Relaxed structures: Ca2SiO4

The amount of Pd in Ca2SiO4 was varied, by putting it in place of one Ca atom in cells of 35 and 14 atoms. In each cell the atoms and the lattice relaxed.

Pd substituting for Ca in Ca2SiO4 (I4/mmm), 10% Pd, spin-polarized, relaxed in HSE06 (VASP):
{"group": "I4", "cell": {"a": 7.939, "c": 11.726}, "sites": [["Ca", "2a", 0, 0, 0.7534], ["Ca", "8c", 0.097, 0.2964, 0.2541], ["Ca", "8c", 0.1086, 0.3029, 0.5455], ["O", "2a", 0, 0, 0.2515], ["O", "2a", 0, 0, 0.5584], ["O", "4b", 0, 0.5, 0.4065], ["O", "8c", 0.094, 0.2824, 0.0527], ["O", "8c", 0.0987, 0.7983, 0.4051], ["O", "8c", 0.1019, 0.3094, 0.7432], ["O", "8c", 0.1021, 0.7972, 0.8895], ["Pd", "2a", 0, 0, 0.066], ["Si", "2a", 0, 0, 0.407], ["Si", "8c", 0.0979, 0.2969, 0.8977]]}

Pd substituting for Ca in Ca2SiO4 (I4/mmm), 10% Pd, spin-polarized, relaxed in PBEsol (VASP):
{"group": "I4", "cell": {"a": 7.941, "c": 11.687}, "sites": [["Ca", "2a", 0, 0, 0.7534], ["Ca", "8c", 0.0964, 0.2952, 0.2533], ["Ca", "8c", 0.1098, 0.3031, 0.5459], ["O", "2a", 0, 0, 0.2519], ["O", "2a", 0, 0, 0.5602], ["O", "4b", 0, 0.5, 0.4068], ["O", "8c", 0.0941, 0.2828, 0.0535], ["O", "8c", 0.0982, 0.7979, 0.4058], ["O", "8c", 0.1023, 0.3103, 0.7419], ["O", "8c", 0.1025, 0.7966, 0.8886], ["Pd", "2a", 0, 0, 0.067], ["Si", "2a", 0, 0, 0.4082], ["Si", "8c", 0.0978, 0.2972, 0.8974]]}

Pd substituting for Ca in Ca2SiO4 (I4/mmm), 10% Pd, spin-polarized, relaxed in r2SCAN (VASP):
{"group": "I4", "cell": {"a": 7.94, "c": 11.761}, "sites": [["Ca", "2a", 0, 0, 0.7533], ["Ca", "8c", 0.0972, 0.2964, 0.2536], ["Ca", "8c", 0.1074, 0.3027, 0.5458], ["O", "2a", 0, 0, 0.2515], ["O", "2a", 0, 0, 0.5583], ["O", "4b", 0, 0.5, 0.4052], ["O", "8c", 0.0949, 0.2854, 0.053], ["O", "8c", 0.0988, 0.7984, 0.4046], ["O", "8c", 0.1017, 0.308, 0.743], ["O", "8c", 0.102, 0.7973, 0.8906], ["Pd", "2a", 0, 0, 0.0663], ["Si", "2a", 0, 0, 0.4068], ["Si", "8c", 0.098, 0.297, 0.8978]]}

Pd substituting for Ca in Ca2SiO4 (I4/mmm), 25% Pd, relaxed in HSE06 (VASP):
14
Lattice="3.5881 3.6696 -0.1104 -3.6056 3.6874 0.1007 -1.9805 1.8351 5.7853" pbc="T T T"
Si -0.05 3.619 0.018
Si -0.071 0.079 0.055
O -0.024 1.855 0.149
O -1.909 3.558 0.119
O 1.677 3.824 0.051
Ca -1.786 5.465 1.7
Ca -1.826 1.94 1.794
O -0.119 3.798 1.816
O -0.067 7.254 1.781
Pd 0.698 3.672 3.717
O -2.205 5.428 4.031
O 1.371 5.598 3.972
Ca -3.703 3.68 4.196
O -2.208 7.339 5.637

Pd substituting for Ca in Ca2SiO4 (I4/mmm), 25% Pd, relaxed in PBEsol (VASP):
14
Lattice="3.584 3.6545 -0.1126 -3.6088 3.6793 0.0997 -1.9832 1.8288 5.7829" pbc="T T T"
Si 3.512 3.724 -0.055
Si -0.058 3.61 0.015
O -1.905 3.536 0.111
O 1.674 3.824 0.067
O -0.013 1.846 0.153
Ca -1.792 5.456 1.707
Ca -1.815 1.94 1.807
O -0.152 3.797 1.821
O -0.06 7.218 1.789
Pd 0.698 3.658 3.689
O -2.204 5.403 4.013
O 1.36 5.586 3.958
Ca -3.716 3.664 4.19
O -2.227 7.322 5.628

Pd substituting for Ca in Ca2SiO4 (I4/mmm), 25% Pd, relaxed in r2SCAN (VASP):
14
Lattice="3.578 3.662 -0.1017 -3.5979 3.682 0.0886 -1.9589 1.8299 5.8077" pbc="T T T"
Si -0.051 3.609 0.013
Si -0.067 0.079 0.054
O -0.015 1.85 0.149
O -1.898 3.546 0.106
O 1.676 3.821 0.057
Ca -1.788 5.463 1.713
Ca -1.817 1.931 1.806
O -0.13 3.794 1.819
O -0.063 7.244 1.787
Pd 0.683 3.662 3.73
O -2.162 5.405 4.043
O 1.399 5.596 3.994
Ca -3.7 3.67 4.201
O -2.194 7.328 5.655
